Relaxed structures: MgZnPbSnS4

A uniaxial stress strained MgZnPbSnS4 along [010]. Positive strain is tensile. Indices refer to the conventional cell of the ordered crystal (P2/m). The atoms and the rest of the lattice relaxed, so that the only stress is the imposed one.

MgZnPbSnS4 (P2/m), relaxed in BEEF-vdW (VASP):
{"group": "P2/m", "cell": {"a": 6.821, "b": 3.92, "c": 6.968, "beta": 109.24}, "sites": [["Mg", "1e", 0.5, 0.5, 0], ["Pb", "1g", 0.5, 0, 0.5], ["S", "2m", 0.2596, 0, 0.7858], ["S", "2n", 0.2312, 0.5, 0.2085], ["Sn", "1f", 0, 0.5, 0.5], ["Zn", "1a", 0, 0, 0]]}

MgZnPbSnS4 (P2/m), relaxed in r2SCAN+rVV10 (our DFT code):
{"group": "P2/m", "cell": {"a": 6.693, "b": 3.853, "c": 6.863, "beta": 109.06}, "sites": [["Mg", "1e", 0.5, 0.5, 0], ["Pb", "1g", 0.5, 0, 0.5], ["S", "2m", 0.2566, 0, 0.7857], ["S", "2n", 0.2296, 0.5, 0.2086], ["Sn", "1f", 0, 0.5, 0.5], ["Zn", "1a", 0, 0, 0]]}

MgZnPbSnS4 (P2/m), -1.2% uniaxial strain along [010], relaxed in r2SCAN (our DFT code):
{"group": "P2/m", "cell": {"a": 6.757, "b": 3.824, "c": 6.912, "beta": 109.14}, "sites": [["Mg", "1e", 0.5, 0.5, 0], ["Pb", "1g", 0.5, 0, 0.5], ["S", "2m", 0.2589, 0, 0.7847], ["S", "2n", 0.2275, 0.5, 0.2078], ["Sn", "1f", 0, 0.5, 0.5], ["Zn", "1a", 0, 0, 0]]}

MgZnPbSnS4 (P2/m), -1.2% uniaxial strain along [010], relaxed in PBEsol (our DFT code):
{"group": "P2/m", "cell": {"a": 6.708, "b": 3.792, "c": 6.821, "beta": 109.08}, "sites": [["Mg", "1e", 0.5, 0.5, 0], ["Pb", "1g", 0.5, 0, 0.5], ["S", "2m", 0.2572, 0, 0.7849], ["S", "2n", 0.2267, 0.5, 0.2074], ["Sn", "1f", 0, 0.5, 0.5], ["Zn", "1a", 0, 0, 0]]}

MgZnPbSnS4 (P2/m), -1.2% uniaxial strain along [010], relaxed in r2SCAN+rVV10 (our DFT code):
{"group": "P2/m", "cell": {"a": 6.724, "b": 3.807, "c": 6.885, "beta": 109.04}, "sites": [["Mg", "1e", 0.5, 0.5, 0], ["Pb", "1g", 0.5, 0, 0.5], ["S", "2m", 0.2585, 0, 0.785], ["S", "2n", 0.2277, 0.5, 0.2078], ["Sn", "1f", 0, 0.5, 0.5], ["Zn", "1a", 0, 0, 0]]}

MgZnPbSnS4 (P2/m), +1.2% uniaxial strain along [010], relaxed in r2SCAN (our DFT code):
{"group": "P2/m", "cell": {"a": 6.691, "b": 3.917, "c": 6.864, "beta": 109.01}, "sites": [["Mg", "1e", 0.5, 0.5, 0], ["Pb", "1g", 0.5, 0, 0.5], ["S", "2m", 0.2544, 0, 0.7863], ["S", "2n", 0.2318, 0.5, 0.2098], ["Sn", "1f", 0, 0.5, 0.5], ["Zn", "1a", 0, 0, 0]]}

MgZnPbSnS4 (P2/m), +1.2% uniaxial strain along [010], relaxed in PBEsol (our DFT code):
{"group": "P2/m", "cell": {"a": 6.653, "b": 3.885, "c": 6.775, "beta": 109.21}, "sites": [["Mg", "1e", 0.5, 0.5, 0], ["Pb", "1g", 0.5, 0, 0.5], ["S", "2m", 0.2539, 0, 0.7861], ["S", "2n", 0.2299, 0.5, 0.209], ["Sn", "1f", 0, 0.5, 0.5], ["Zn", "1a", 0, 0, 0]]}

MgZnPbSnS4 (P2/m), +1.2% uniaxial strain along [010], relaxed in r2SCAN+rVV10 (our DFT code):
{"group": "P2/m", "cell": {"a": 6.662, "b": 3.899, "c": 6.84, "beta": 109.04}, "sites": [["Mg", "1e", 0.5, 0.5, 0], ["Pb", "1g", 0.5, 0, 0.5], ["S", "2m", 0.2546, 0, 0.7864], ["S", "2n", 0.2315, 0.5, 0.2096], ["Sn", "1f", 0, 0.5, 0.5], ["Zn", "1a", 0, 0, 0]]}

MgZnPbSnS4 (P2/m), +2.4% uniaxial strain along [010], relaxed in r2SCAN (our DFT code):
{"group": "P2/m", "cell": {"a": 6.66, "b": 3.963, "c": 6.839, "beta": 108.91}, "sites": [["Mg", "1e", 0.5, 0.5, 0], ["Pb", "1g", 0.5, 0, 0.5], ["S", "2m", 0.2522, 0, 0.7871], ["S", "2n", 0.2341, 0.5, 0.2111], ["Sn", "1f", 0, 0.5, 0.5], ["Zn", "1a", 0, 0, 0]]}

MgZnPbSnS4 (P2/m), +2.4% uniaxial strain along [010], relaxed in PBEsol (our DFT code):
{"group": "P2/m", "cell": {"a": 6.626, "b": 3.931, "c": 6.752, "beta": 109.24}, "sites": [["Mg", "1e", 0.5, 0.5, 0], ["Pb", "1g", 0.5, 0, 0.5], ["S", "2m", 0.2523, 0, 0.7867], ["S", "2n", 0.2317, 0.5, 0.21], ["Sn", "1f", 0, 0.5, 0.5], ["Zn", "1a", 0, 0, 0]]}

MgZnPbSnS4 (P2/m), +2.4% uniaxial strain along [010], relaxed in BEEF-vdW (VASP):
{"group": "P2/m", "cell": {"a": 6.748, "b": 4.013, "c": 6.915, "beta": 108.8}, "sites": [["Mg", "1e", 0.5, 0.5, 0], ["Pb", "1g", 0.5, 0, 0.5], ["S", "2m", 0.254, 0, 0.7882], ["S", "2n", 0.2367, 0.5, 0.2115], ["Sn", "1f", 0, 0.5, 0.5], ["Zn", "1a", 0, 0, 0]]}

MgZnPbSnS4 (P2/m), +2.4% uniaxial strain along [010], relaxed in r2SCAN+rVV10 (our DFT code):
{"group": "P2/m", "cell": {"a": 6.633, "b": 3.945, "c": 6.817, "beta": 109.01}, "sites": [["Mg", "1e", 0.5, 0.5, 0], ["Pb", "1g", 0.5, 0, 0.5], ["S", "2m", 0.2525, 0, 0.787], ["S", "2n", 0.2335, 0.5, 0.2107], ["Sn", "1f", 0, 0.5, 0.5], ["Zn", "1a", 0, 0, 0]]}

MgZnPbSnS4 (P2/m), +2.4% uniaxial strain along [010], other dimensions held, relaxed in r2SCAN (our DFT code):
{"group": "P2/m", "cell": {"a": 6.724, "b": 3.963, "c": 6.888, "beta": 109.09}, "sites": [["Mg", "1e", 0.5, 0.5, 0], ["Pb", "1g", 0.5, 0, 0.5], ["S", "2m", 0.2533, 0, 0.7865], ["S", "2n", 0.233, 0.5, 0.2107], ["Sn", "1f", 0, 0.5, 0.5], ["Zn", "1a", 0, 0, 0]]}

MgZnPbSnS4 (P2/m), +2.4% uniaxial strain along [010], other dimensions held, relaxed in PBEsol (our DFT code):
{"group": "P2/m", "cell": {"a": 6.68, "b": 3.931, "c": 6.798, "beta": 109.15}, "sites": [["Mg", "1e", 0.5, 0.5, 0], ["Pb", "1g", 0.5, 0, 0.5], ["S", "2m", 0.2528, 0, 0.7863], ["S", "2n", 0.2311, 0.5, 0.2099], ["Sn", "1f", 0, 0.5, 0.5], ["Zn", "1a", 0, 0, 0]]}

MgZnPbSnS4 (P2/m), +2.4% uniaxial strain along [010], other dimensions held, relaxed in r2SCAN+rVV10 (our DFT code):
{"group": "P2/m", "cell": {"a": 6.693, "b": 3.945, "c": 6.863, "beta": 109.05}, "sites": [["Mg", "1e", 0.5, 0.5, 0], ["Pb", "1g", 0.5, 0, 0.5], ["S", "2m", 0.2534, 0, 0.7865], ["S", "2n", 0.2327, 0.5, 0.2104], ["Sn", "1f", 0, 0.5, 0.5], ["Zn", "1a", 0, 0, 0]]}
